Crystal record: SrGa2P2 (R-3m)

SrGa2P2 was derived from SrIn2P2 (R-3m) by replacing In by Ga.

Method
Structure relaxed by HSE06 in our DFT code. Relaxed separately: r2SCAN (our DFT code) and r2SCAN+SOC (our DFT code).

Computing times, on virtual CPUs of a shared AMD EPYC server
Method | k-points | One run
HSE06 (our DFT code) | 8×8×8 | 36 s on 6 CPUs
r2SCAN (our DFT code) | 8×8×8 | 64 s on 1 CPU
r2SCAN+SOC (our DFT code) | 8×8×8 | 55 s on 1 CPU
OFR2 (VASP) | 8×8×8 | not given
CAM-B3LYP (our DFT code) | 4×4×4 | 46 s on 1 CPU
One run is the wall time to compute the 5-atom cell from scratch, at fixed geometry with those k-points, plus any analysis of its bands, orbitals and charges, which differs between methods. Semilocal runs correct the energies, forces and stresses of CAM-B3LYP (our DFT code) for a coarse k-mesh, and a single run's time leaves them out.

The formation energy's elemental references include orthorhombic P.

Structure
The crystal is trigonal (R-3m). Its primitive cell in JSON:
{"lattice_angstrom": [[-1.9598, 3.3945, 0.0], [1.9598, 3.3945, 0.0], [-1.9598, -1.1315, -8.4414]], "species": ["P", "P", "Sr", "Ga", "Ga"], "fractional": [[0.2527, 0.4946, 0.2419], [0.7473, 0.5054, 0.7581], [0.0, 0.0, 0.0], [0.4516, 0.0968, 0.6452], [0.5484, 0.9032, 0.3548]]}

Stability
At 0 K, HSE06 finds no imaginary vibration at the zone centre.

Properties
Property | Method and value
Band gap (eV) | HSE06 gives 0.61, r2SCAN gives 0.30, r2SCAN+SOC gives 0.30
Formation energy (eV/atom) | HSE06 gives −0.751, r2SCAN gives −0.793, r2SCAN+SOC gives −0.792
Volume per atom (Å³) | HSE06 gives 22.46, r2SCAN gives 22.39, r2SCAN+SOC gives 22.38
Harmonic-mean electron mass (m_e) | r2SCAN gives 0.346, r2SCAN+SOC gives 0.346
Harmonic-mean hole mass (m_e) | r2SCAN gives 0.14, r2SCAN+SOC gives 0.14

CAM-B3LYP typically makes a semiconductor's gap 2.5 eV too wide. The hybrid CAM-B3LYP in our DFT code disagrees on the band gap, giving 3.13 eV. Local-orbital PBEsol+D3(BJ) in the program SIESTA disagrees on the band gap, giving 0.00 eV.